Relaxed structures: GaAlPSb

One point defect at a time was put into GaAlPSb: Al-on-Ga antisite; P-on-Ga antisite; Ga interstitial. The perfect cell has 32 atoms. Its lattice was held, and the atoms relaxed.

GaAlPSb (P-4m2), relaxed in r2SCAN+D4:
{"group": "P-4m2", "cell": {"a": 4.088, "c": 11.593}, "sites": [["Al", "2g", 0, 0.5, 0.8883], ["Ga", "2g", 0, 0.5, 0.3888], ["P", "1a", 0, 0, 0], ["P", "1d", 0, 0, 0.5], ["Sb", "2f", 0.5, 0.5, 0.2512]]}

A neutral Al-on-Ga antisite in GaAlPSb (P-4m2), 32-atom cell, relaxed in r2SCAN:
32
Lattice="0 8.2069 0 -8.2069 0 0 4.1034 4.1034 11.6415" pbc="T T T"
P -6.157 2.052 0.003
P -2.05 2.052 0.003
P -6.157 6.155 -0.001
P -2.05 6.155 -0.001
Al -4.103 2.052 1.302
Al 0 2.052 1.304
Al -4.103 6.155 1.295
Al 0 6.155 1.301
Sb -4.103 4.107 2.92
Sb 0 4.104 2.926
Sb -4.103 8.204 2.92
Sb 0 8.206 2.926
Ga -6.152 4.107 4.522
Ga -2.055 4.107 4.522
Ga -6.152 8.203 4.522
Ga -2.055 8.203 4.522
P -6.146 2.052 5.818
P -2.061 2.052 5.818
P -2.051 6.155 5.824
P 2.051 6.155 5.824
Ga -4.103 6.155 7.117
Ga 0 6.155 7.129
Ga -4.103 10.259 7.124
Al 0 10.259 7.091
Sb -4.103 4.106 8.72
Sb 0 4.096 8.721
Sb -4.103 8.204 8.72
Sb 0 8.215 8.721
Al -2.051 4.106 10.342
Al 2.051 4.106 10.342
Al -2.051 8.204 10.342
Al 2.051 8.204 10.342

A neutral Al-on-Ga antisite in GaAlPSb (P-4m2), 32-atom cell, relaxed in PBEsol:
32
Lattice="0 8.1844 0 -8.1844 0 0 4.0922 4.0922 11.5952" pbc="T T T"
P -6.14 2.046 0.004
P -2.044 2.046 0.004
Al -4.092 2.046 1.294
Al 0 2.046 1.297
Al -4.092 6.138 1.286
Al 0 6.138 1.295
Sb -4.092 4.097 2.91
Sb 0 4.092 2.918
Sb -4.092 8.18 2.91
Sb 0 8.184 2.918
Ga -6.134 4.096 4.508
Ga -2.05 4.096 4.508
Ga -6.134 8.18 4.508
Ga -2.05 8.18 4.508
P -6.125 2.046 5.793
P -2.059 2.046 5.793
P -2.045 6.138 5.801
P 2.045 6.138 5.801
Ga -4.092 6.138 7.084
Ga 0 6.138 7.098
Ga -4.092 10.231 7.094
Al 0 10.231 7.056
Sb -4.092 4.096 8.683
Sb 0 4.084 8.684
Sb -4.092 8.181 8.683
Sb 0 8.192 8.684
Al -2.046 4.095 10.304
Al 2.046 4.095 10.304
Al -2.046 8.182 10.304
Al 2.046 8.182 10.304
P -2.048 10.231 11.594
P 2.048 10.231 11.594

A neutral Al-on-Ga antisite in GaAlPSb (P-4m2), 32-atom cell, relaxed in r2SCAN+D4:
32
Lattice="0 8.1761 0 -8.1761 0 0 4.088 4.088 11.5927" pbc="T T T"
P -6.134 2.044 0.003
P -2.042 2.044 0.003
P -6.134 6.132 -0.001
P -2.043 6.132 -0.001
Al -4.088 2.044 1.295
Al 0 2.044 1.298
Al -4.088 6.132 1.289
Al 0 6.132 1.295
Sb -4.088 4.091 2.908
Sb 0 4.089 2.914
Sb -4.088 8.173 2.908
Sb 0 8.175 2.914
Ga -6.128 4.092 4.505
Ga -2.048 4.092 4.505
Ga -6.128 8.172 4.505
Ga -2.048 8.172 4.505
P -6.123 2.044 5.794
P -2.054 2.044 5.794
P -2.043 6.132 5.8
P 2.043 6.132 5.8
Ga -4.088 6.132 7.086
Ga 0 6.132 7.097
Ga -4.088 10.22 7.092
Al 0 10.22 7.059
Sb -4.088 4.091 8.683
Sb 0 4.08 8.684
Sb -4.088 8.174 8.683
Sb 0 8.184 8.684
Al -2.043 4.09 10.3
Al 2.043 4.09 10.3
Al -2.043 8.174 10.3
Al 2.043 8.174 10.3

A neutral P-on-Ga antisite in GaAlPSb (P-4m2), 32-atom cell, spin-polarized, relaxed in r2SCAN:
32
Lattice="0 8.2069 0 -8.2069 0 0 4.1034 4.1034 11.6415" pbc="T T T"
P -6.165 6.155 0.01
P -2.042 6.155 0.01
Al -4.103 2.052 1.296
Al 0 2.052 1.306
Al -4.103 6.155 1.289
Al 0 6.155 1.334
Sb -4.103 4.107 2.908
Sb 0 4.092 2.949
Sb -4.103 8.203 2.908
Sb 0 8.218 2.949
Ga -6.134 4.09 4.531
Ga -2.073 4.09 4.531
Ga -6.134 8.22 4.531
Ga -2.073 8.22 4.531
P -6.048 2.052 5.821
P -2.158 2.052 5.821
P -6.144 6.155 5.814
P -2.063 6.155 5.814
P 0 10.259 7.037
Ga -4.103 6.155 7.126
Ga 0 6.155 7.083
Ga -4.103 10.259 7.12
Sb -4.103 4.101 8.718
Sb 0 4.08 8.719
Sb -4.103 8.21 8.718
Sb 0 8.23 8.719
Al -2.066 4.092 10.349
Al 2.066 4.092 10.349
Al -2.066 8.218 10.349
Al 2.066 8.218 10.349
P -2.049 6.155 11.638
P 2.049 6.155 11.638

A neutral P-on-Ga antisite in GaAlPSb (P-4m2), 32-atom cell, spin-polarized, relaxed in PBEsol:
32
Lattice="0 8.1844 0 -8.1844 0 0 4.0922 4.0922 11.5952" pbc="T T T"
P -6.139 6.138 0.013
P -2.046 6.138 0.013
Al -4.092 2.046 1.288
Al 0 2.046 1.282
Al -4.092 6.138 1.301
Al 0 6.138 1.314
Sb -4.092 4.085 2.917
Sb 0 4.081 2.927
Sb -4.092 8.192 2.917
Sb 0 8.196 2.927
Ga -6.131 4.08 4.522
Ga -2.054 4.08 4.522
Ga -6.131 8.197 4.522
Ga -2.054 8.197 4.522
P -6.127 6.138 5.787
P -2.057 6.138 5.787
P -6.065 10.231 5.817
P -2.119 10.231 5.817
Ga 0 6.138 7.033
P 0 10.231 7.003
Ga -4.092 6.138 7.089
Ga -4.092 10.231 7.097
Sb -4.092 4.092 8.684
Sb 0 4.075 8.663
Sb -4.092 8.184 8.684
Sb 0 8.201 8.663
Al -2.056 4.078 10.311
Al 2.056 4.078 10.311
Al -2.056 8.198 10.311
Al 2.056 8.198 10.311
P -2.036 6.138 11.585
P 2.036 6.138 11.585

A neutral P-on-Ga antisite in GaAlPSb (P-4m2), 32-atom cell, spin-polarized, relaxed in r2SCAN+D4:
32
Lattice="0 8.1761 0 -8.1761 0 0 4.088 4.088 11.5927" pbc="T T T"
P -6.14 6.132 0.011
P -2.036 6.132 0.011
Al -4.088 2.044 1.289
Al 0 2.044 1.294
Al -4.088 6.132 1.286
Al 0 6.132 1.326
Sb -4.088 4.09 2.901
Sb 0 4.076 2.936
Sb -4.088 8.175 2.901
Sb 0 8.188 2.936
Ga -6.114 4.075 4.516
Ga -2.062 4.075 4.516
Ga -6.114 8.189 4.516
Ga -2.062 8.189 4.516
P -6.122 6.132 5.789
P -2.054 6.132 5.789
P -6.03 10.22 5.801
P -2.146 10.22 5.801
Ga 0 6.132 7.049
P 0 10.22 6.997
Ga -4.088 6.132 7.093
Ga -4.088 10.22 7.095
Sb -4.088 4.087 8.682
Sb 0 4.063 8.675
Sb -4.088 8.177 8.682
Sb 0 8.201 8.675
Al -2.057 4.075 10.307
Al 2.057 4.075 10.307
Al -2.057 8.189 10.307
Al 2.057 8.189 10.307
P -2.039 6.132 11.586
P 2.039 6.132 11.586

A neutral Ga interstitial in GaAlPSb (P-4m2), 32-atom cell, relaxed in r2SCAN:
33
Lattice="0 8.2069 0 -8.2069 0 0 4.1034 4.1034 11.6415" pbc="T T T"
Al -4.035 2.052 1.243
Al -0.069 2.052 1.243
Al -4.101 6.155 1.242
Al -0.002 6.155 1.242
Sb -4.065 4.141 2.923
Sb -0.038 4.141 2.923
Sb -4.065 8.169 2.923
Sb -0.038 8.169 2.923
Ga -6.155 2.052 3.008
Ga -2.052 4.108 4.588
Ga -6.155 4.285 4.611
Ga -6.155 8.025 4.611
Ga -2.052 8.203 4.588
P -6.155 2.052 5.73
P -2.052 2.052 5.804
P -2.052 6.155 5.849
P 2.052 6.155 6.018
Ga -4.1 10.259 7.045
Ga -0.003 10.259 7.045
Ga -4.046 6.155 7.194
Ga -0.057 6.155 7.194
Sb -4.09 4.062 8.708
Sb -0.014 4.062 8.708
Sb -4.09 8.248 8.708
Sb -0.014 8.248 8.708
Al -2.052 4.087 10.34
Al 2.052 4.084 10.294
Al -2.052 8.223 10.34
Al 2.052 8.226 10.294
P 2.052 6.155 11.537
P -2.052 6.155 11.627
P -2.052 10.259 11.638
P 2.052 10.259 11.611

A neutral Ga interstitial in GaAlPSb (P-4m2), 32-atom cell, relaxed in PBEsol:
33
Lattice="0 8.1844 0 -8.1844 0 0 4.0922 4.0922 11.5952" pbc="T T T"
P -6.138 2.046 0.008
P -6.138 6.138 0.001
Al -4.004 2.046 1.226
Al -0.089 2.046 1.226
Al -4.091 6.138 1.236
Al -0.001 6.138 1.236
Sb -4.056 4.126 2.914
Sb -0.036 4.126 2.914
Sb -4.056 8.15 2.914
Sb -0.036 8.15 2.914
Ga -6.138 2.046 2.976
Ga -2.046 4.095 4.571
Ga -6.138 4.276 4.598
Ga -6.138 8 4.598
Ga -2.046 8.181 4.571
P -6.138 2.046 5.701
P -2.046 2.046 5.781
P -2.046 6.138 5.825
P 2.046 6.138 6.017
Ga -4.092 10.231 7.006
Ga 0 10.231 7.006
Ga -4.029 6.138 7.171
Ga -0.063 6.138 7.171
Sb -4.072 4.044 8.672
Sb -0.02 4.044 8.672
Sb -4.072 8.232 8.672
Sb -0.02 8.232 8.672
Al 2.046 4.062 10.246
Al 2.046 8.214 10.246
Al -2.046 4.079 10.314
Al -2.046 8.197 10.314
P 2.046 6.138 11.462
P 2.046 10.231 11.569

A neutral Ga interstitial in GaAlPSb (P-4m2), 32-atom cell, relaxed in r2SCAN+D4:
33
Lattice="0 8.1761 0 -8.1761 0 0 4.088 4.088 11.5927" pbc="T T T"
Al -4.019 2.044 1.238
Al -0.069 2.044 1.238
Al -4.086 6.132 1.237
Al -0.002 6.132 1.237
Sb -4.051 4.127 2.913
Sb -0.037 4.127 2.913
Sb -4.051 8.137 2.913
Sb -0.037 8.137 2.913
Ga -6.132 2.044 2.997
Ga -2.044 4.092 4.569
Ga -6.132 4.273 4.596
Ga -6.132 7.991 4.596
Ga -2.044 8.172 4.569
P -6.132 2.044 5.701
P -2.044 2.044 5.778
P -2.044 6.132 5.823
P 2.044 6.132 5.999
Ga -4.087 10.22 7.012
Ga -0.001 10.22 7.012
Ga -4.029 6.132 7.164
Ga -0.059 6.132 7.164
Sb -4.074 4.046 8.67
Sb -0.014 4.046 8.67
Sb -4.074 8.218 8.67
Sb -0.014 8.218 8.67
Al -2.044 4.071 10.297
Al 2.044 4.068 10.251
Al -2.044 8.193 10.297
Al 2.044 8.196 10.251
P 2.044 6.132 11.487
P -2.044 6.132 11.577
P -2.044 10.22 11.591
P 2.044 10.22 11.562
